Computed properties of Pb3ZnHg2Te6 (Cmmm)

Pb3ZnHg2Te6 was derived from Pb3SnHg2Te6 (Cmmm; itself made from PbTe by substitution) by replacing Sn by Zn.

Method
r2SCAN: meta-GGA DFT (VASP), gave the structure
PBEsol: plane-wave DFT (GPAW), relaxed for itself
MACE-MPA-0: machine-learned potential, relaxed for itself

Computing times, on virtual CPUs of a shared Intel Xeon server
Method | k-points | One run
r2SCAN (VASP) | 6×6×5 | not given
r2SCAN (GPAW) | 6×6×5 | 11 min on 8 CPUs
PBEsol (GPAW) | 6×6×5 | 3.1 min on 8 CPUs
HSE06 (VASP) | 6×6×6 | not given
MACE-MPA-0 | n/a | under 1 s on 1 CPU
One run is the wall time to compute the 12-atom cell from scratch, at fixed geometry with those k-points, plus any analysis of its bands, orbitals and charges, which differs between methods. HSE06 (VASP) takes its exact exchange from every second k-point along each axis.

A machine-learned potential finds that this structure, once disturbed, distorts and gains at least 52 meV per atom. The density of states is a broadened average over interpolated bands, and can be 20% or more from the value at the Fermi level itself.

Structure
The crystal is orthorhombic (Cmmm). Its primitive cell in extended XYZ format, in Å:
12
Lattice="3.2061 -9.1234 0 3.2061 9.1234 0 0 0 6.3873" pbc="T T T"
Zn 3.206 0 3.194
Te 3.206 -5.925 0
Te 3.206 -2.693 3.194
Te 3.206 0 0
Te 3.206 2.693 3.194
Te 3.206 5.925 0
Te 0 0 3.194
Hg 3.206 -2.951 0
Hg 3.206 2.951 0
Pb 3.206 6.025 3.194
Pb 0 0 0
Pb 3.206 -6.025 3.194

Properties
Formation energy (eV/atom): r2SCAN gives −0.262, PBEsol gives −0.187, MACE-MPA-0 gives −0.228
Volume per atom (Å³): r2SCAN gives 31.14, PBEsol gives 29.50, MACE-MPA-0 gives 32.05
Bulk modulus (GPa): MACE-MPA-0 gives 35
Density of states within 0.4 eV of E_F (states/eV per atom): r2SCAN gives 0.29, PBEsol gives 0.33

It has no band gap in r2SCAN, and the states at the Fermi level are mainly Te p. It has none in HSE06 either.

Stability
At 0 K, MACE-MPA-0 finds it unstable, with imaginary vibration at the zone centre (down to 98i cm⁻¹).